Computed properties of MnFePt4Al2 (R-3m)

This crystal was derived from MnRuPt4Al2 (R-3m; itself made from MnAu2Al by substitution) by replacing Ru by Fe.

Structure relaxed by PBEsol in the program VASP. Also run on that structure: all-electron PBE (FLEUR). Relaxed separately: the machine-learned potential PET-OMat-S.

Computing times, on virtual CPUs of a shared server
Method | k-points | One run
PBEsol (VASP) | 9×9×9 | not given
PBE (FLEUR) | 9×9×9 | 16 min on 6 CPUs
PET-OMat-S | n/a | under 1 s on 1 CPU
One run is the wall time to compute the 8-atom cell from scratch, at fixed geometry with those k-points, plus any analysis of its bands, orbitals and charges, which differs between methods.

A machine-learned potential finds that this structure, once disturbed, distorts and gains at least 62 meV per atom. The density of states is a broadened average over interpolated bands, and can be 20% or more from the value at the Fermi level itself. The formation energy's elemental references include antiferromagnetic fcc Mn. The spins were started parallel, and another order may lie lower.

The crystal is trigonal, R-3m (No. 166, hexagonal axes), with a = 4.311 Å, c = 21.154 Å. Its sites are Al 6c (0, 0, 0.2495); Mn 3b (0, 0, 1/2); Fe 3a (0, 0, 0); Pt 6c (0, 0, 0.3735), 6c (0, 0, 0.1233).

At 0 K, PET-OMat-S finds it unstable against strain.

Property | PBEsol | PET-OMat-S | PBE
Formation energy (eV/atom) | −0.580 | −0.615 | n/a
Spin moment per atom (μB) | 0.92 | n/a | 0.92
Volume per atom (Å³) | 14.19 | 14.70 | n/a
Density of states at E_F (states/eV per atom) | 0.78 | n/a | 0.71

It has no band gap in PBEsol, and the states at the Fermi level are mainly Pt d and Fe d.